Relaxed structures: Sn2GeZnO4

In a sheet of Sn2GeZnO4, every Zn atom was replaced by Mg or Cd. Each began in the structure of Sn2GeZnO4, and the atoms and the in-plane lattice relaxed within its symmetry.

A sheet of Sn2GeZnO4, relaxed in PBEsol:
8
Lattice="4.1098 0 0 0 6.8541 0 0 0 15.3344" pbc="T T F"
Sn 2.055 1.816 6.528
Ge 2.055 5.05 6.669
O 0 5.014 7.398
O 0 1.815 7.531
O 2.055 6.748 7.737
O 2.055 3.523 7.94
Zn 0 6.816 8.01
Sn 0 3.488 8.896

A sheet of Sn2GeZnO4, relaxed in r2SCAN:
8
Lattice="4.0799 0 0 0 6.8715 0 0 0 15.3344" pbc="T T F"
Sn 2.04 1.812 6.517
Ge 2.04 5.074 6.671
O 0 5.031 7.425
O 0 1.819 7.533
O 2.04 6.765 7.737
O 2.04 3.529 7.905
Zn 0 6.837 8.036
Sn 0 3.49 8.884

A sheet of Sn2GeMgO4, relaxed in PBEsol:
8
Lattice="4.0045 0 0 0 7.0625 0 0 0 15.3978" pbc="T T F"
Sn 2.002 1.878 6.519
Ge 2.002 5.214 6.666
O 0 5.168 7.447
O 0 1.862 7.565
O 2.002 6.966 7.716
O 2.002 3.619 7.878
Mg 0 7.022 8.01
Sn 0 3.581 8.868

A sheet of Sn2GeMgO4, relaxed in r2SCAN:
8
Lattice="3.986 0 0 0 7.043 0 0 0 15.3978" pbc="T T F"
Sn 1.993 1.861 6.506
Ge 1.993 5.214 6.671
O 0 5.161 7.467
O 0 1.854 7.556
O 1.993 6.947 7.73
O 1.993 3.607 7.851
Mg 0 7.007 8.033
Sn 0 3.564 8.855

A sheet of Sn2GeCdO4, unstable to distortion according to a learned potential, relaxed in PBEsol (doubtful):
8
Lattice="4.194 0 0 0 6.9233 0 0 0 15.4613" pbc="T T F"
Sn 2.097 1.799 6.571
Ge 2.097 5.119 6.634
O 0 5.011 7.248
O 0 1.893 7.515
O 2.097 6.788 7.823
O 2.097 3.585 7.895
Cd 0 6.842 8.424
Sn 0 3.58 8.788

A sheet of Sn2GeCdO4, unstable to distortion according to a learned potential, relaxed in r2SCAN:
8
Lattice="4.1741 0 0 0 6.9247 0 0 0 15.4613" pbc="T T F"
Sn 2.087 1.795 6.537
Ge 2.087 5.129 6.65
O 0 5.019 7.305
O 0 1.895 7.485
O 2.087 6.799 7.811
O 2.087 3.575 7.872
Cd 0 6.866 8.457
Sn 0 3.547 8.781

A sheet of Sn2GeCdO4, held on the lattice of Sn2GeZnO4, relaxed in PBEsol:
8
Lattice="4.1093 0 0 0 6.8546 0 0 0 15.3344" pbc="T T F"
Ge 2.055 5.082 6.547
Sn 2.055 1.763 6.562
O 0 4.968 7.154
O 0 1.858 7.564
O 2.055 6.704 7.799
O 2.055 3.568 7.852
Cd 0 6.73 8.478
Sn 0 3.598 8.755

A sheet of Sn2GeCdO4, held on the lattice of Sn2GeZnO4, relaxed in r2SCAN:
8
Lattice="4.0803 0 0 0 6.8714 0 0 0 15.3344" pbc="T T F"
Sn 2.04 1.767 6.511
Ge 2.04 5.099 6.582
O 0 4.99 7.241
O 0 1.866 7.505
O 2.04 3.558 7.833
O 2.04 6.74 7.777
Cd 0 6.788 8.503
Sn 0 3.55 8.756
